Relaxed structures: Rb2K2Ag2AsP

The As and P atoms of Rb2K2Ag2AsP were arranged in different patterns on the sites that they share. All patterns used one cell of 24 atoms with 6 of these sites, and the atoms and the lattice relaxed.

Rb2K2Ag2AsP (P1), relaxed in r2SCAN (VASP):
24
Lattice="6.3033 6.0478 -0.0274 1.6282 -6.048 -6.4071 -4.6829 6.0557 -6.389" pbc="T T T"
Rb 0.078 1.52 -11.609
As 4.317 4.544 -11.149
K 1.243 4.542 -9.688
K -2.683 1.519 -9.47
K 3.623 1.517 -9.494
P 0.561 1.514 -8.076
P 0.559 7.564 -8.079
Rb -1.474 4.541 -7.574
Rb 4.832 4.538 -7.598
Ag 1.611 -3.041 -6.452
Ag 1.61 0.021 -6.454
Ag 1.609 3.01 -6.455
Ag 1.607 6.071 -6.457
Ag 1.606 9.06 -6.458
Rb -1.548 1.517 -5.199
Rb 4.758 1.515 -5.223
As 2.694 -1.509 -4.736
As 2.691 4.542 -4.739
K -0.383 4.539 -3.278
K 5.923 4.536 -3.303
K 1.998 1.514 -3.084
P -1.064 1.511 -1.666
Rb 3.206 4.536 -1.188
Ag -0.016 0.018 -0.043

Rb2K2Ag2AsP (P1), relaxed in PBEsol (GPAW):
24
Lattice="6.2652 5.9747 -0.0266 1.6182 -5.9751 -6.3053 -4.6579 5.9855 -6.2911" pbc="T T T"
Rb 0.064 1.504 -11.43
As 4.309 4.492 -10.969
K 1.255 4.489 -9.55
K -2.692 1.503 -9.311
K 3.577 1.5 -9.334
P 0.538 1.496 -7.953
P 0.534 7.474 -7.957
Rb -1.458 4.488 -7.454
Rb 4.811 4.484 -7.477
Ag 1.598 0.019 -6.351
Ag 1.596 2.977 -6.354
Ag 1.595 5.998 -6.356
Ag 1.593 8.955 -6.358
Ag 1.6 -3.002 -6.35
Rb -1.55 1.501 -5.121
Rb 4.719 1.497 -5.143
As 2.698 -1.489 -4.655
As 2.694 4.489 -4.659
K 5.909 4.482 -3.263
K -0.36 4.486 -3.24
K 1.962 1.496 -3.025
P -1.077 1.493 -1.644
Rb 3.196 4.481 -1.168
Ag -0.016 0.016 -0.042

Rb2K2Ag2AsP (P1), P1 order with 67% unlike pairs, relaxed in PBEsol (GPAW):
24
Lattice="6.2681 5.9784 -0.0265 1.6192 -5.9791 -6.2989 -4.6601 5.989 -6.2846" pbc="T T T"
Ag 3.246 5.97 -12.566
Rb 0.055 1.493 -11.416
P 4.293 4.477 -10.977
K 1.28 4.497 -9.553
K 3.557 1.513 -9.351
K -2.681 1.487 -9.301
P 0.538 1.486 -7.948
P 0.557 7.507 -7.921
Rb 4.801 4.493 -7.499
Rb -1.459 4.495 -7.426
Ag 1.596 2.973 -6.354
Ag 1.622 -2.987 -6.29
Ag 1.603 0.018 -6.337
Ag 1.599 6.005 -6.343
Ag 1.616 8.979 -6.298
Rb -1.567 1.507 -5.147
Rb 4.715 1.506 -5.12
As 2.694 4.485 -4.658
As 2.723 -1.467 -4.621
K -0.38 4.501 -3.263
K 5.927 4.464 -3.259
K 1.986 1.504 -3.025
As -1.099 1.476 -1.661
Rb 3.196 4.471 -1.159

Rb2K2Ag2AsP (P1), P1 order with 50% unlike pairs, relaxed in r2SCAN (VASP):
24
Lattice="6.3106 6.049 -0.0257 1.6283 -6.0488 -6.3924 -4.6909 6.0577 -6.3782" pbc="T T T"
Ag -3.056 0.013 -12.762
Rb 0.05 1.502 -11.584
P 4.31 4.569 -11.145
K 1.268 4.526 -9.703
K -2.665 1.504 -9.474
K 3.629 1.532 -9.475
P 0.563 1.515 -8.059
As 0.544 7.589 -8.082
Rb 4.828 4.543 -7.605
Rb -1.482 4.52 -7.547
Ag 1.612 -3.042 -6.431
Ag 1.606 0.015 -6.439
Ag 1.612 3.008 -6.436
Ag 1.63 6.059 -6.392
Ag 1.643 9.103 -6.353
Rb -1.559 1.529 -5.187
Rb 4.747 1.522 -5.234
As 2.701 -1.507 -4.721
As 2.706 4.521 -4.703
K -0.401 4.539 -3.287
K 5.941 4.557 -3.294
K 1.981 1.513 -3.073
P -1.057 1.49 -1.637
Rb 3.216 4.556 -1.173

Rb2K2Ag2AsP (P1), P1 order with 50% unlike pairs, relaxed in PBEsol (GPAW):
24
Lattice="6.2742 5.9799 -0.0266 1.6202 -5.9797 -6.2897 -4.6658 5.992 -6.2787" pbc="T T T"
Ag -3.04 0.017 -12.56
Rb 0.037 1.487 -11.405
P 4.303 4.522 -10.966
K 1.282 4.478 -9.564
K -2.67 1.489 -9.31
K 3.586 1.515 -9.313
As 0.52 7.504 -7.962
P 0.541 1.497 -7.935
Rb 4.811 4.491 -7.487
Rb -1.465 4.47 -7.425
Ag 1.602 -3.003 -6.327
Ag 1.596 0.013 -6.336
Ag 1.601 2.976 -6.335
Ag 1.619 5.991 -6.293
Ag 1.633 9 -6.256
Rb 4.709 1.508 -5.157
Rb -1.562 1.512 -5.109
As 2.706 -1.488 -4.638
As 2.711 4.47 -4.625
K 5.93 4.505 -3.254
K -0.378 4.49 -3.25
K 1.949 1.498 -3.01
P -1.069 1.473 -1.616
Rb 3.208 4.505 -1.15
